Relaxed structures: Co5Ge3

In Co5Ge3, every Ge atom was replaced by Al or Si. Each began in the structure of Co5Ge3, and the atoms and the lattice relaxed within its symmetry.

Co5Ge3 (Cmmm), spin-polarized, relaxed in r2SCAN (VASP) (doubtful):
{"group": "Cmmm", "cell": {"a": 6.26, "b": 7.677, "c": 3.85}, "sites": [["Co", "2a", 0, 0, 0], ["Co", "4e", 0.25, 0.25, 0], ["Co", "4h", 0.2077, 0.5, 0.5], ["Ge", "2b", 0, 0.5, 0], ["Ge", "4j", 0, 0.2047, 0.5]]}

Co5Al3 (Cmmm), spin-polarized, relaxed in r2SCAN (VASP) (doubtful):
{"group": "Cmmm", "cell": {"a": 5.658, "b": 8.024, "c": 4.019}, "sites": [["Al", "2b", 0, 0.5, 0], ["Al", "4j", 0, 0.2514, 0.5], ["Co", "2a", 0, 0, 0], ["Co", "4e", 0.25, 0.25, 0], ["Co", "4h", 0.2419, 0, 0.5]]}

Co5Si3 (Cmmm), held on the lattice of Co5Ge3, spin-polarized, relaxed in PBEsol (VASP):
{"group": "Cmmm", "cell": {"a": 6.465, "b": 7.506, "c": 3.69}, "sites": [["Co", "2a", 0, 0, 0], ["Co", "4e", 0.25, 0.25, 0], ["Co", "4h", 0.2101, 0.5, 0.5], ["Si", "2b", 0, 0.5, 0], ["Si", "4j", 0, 0.2078, 0.5]]}

Co5Si3 (Cmmm), held on the lattice of Co5Ge3, spin-polarized, relaxed in r2SCAN (VASP) (doubtful):
{"group": "Cmmm", "cell": {"a": 6.26, "b": 7.676, "c": 3.85}, "sites": [["Co", "2a", 0, 0, 0], ["Co", "4e", 0.25, 0.25, 0], ["Co", "4h", 0.2066, 0.5, 0.5], ["Si", "2b", 0, 0.5, 0], ["Si", "4j", 0, 0.2059, 0.5]]}
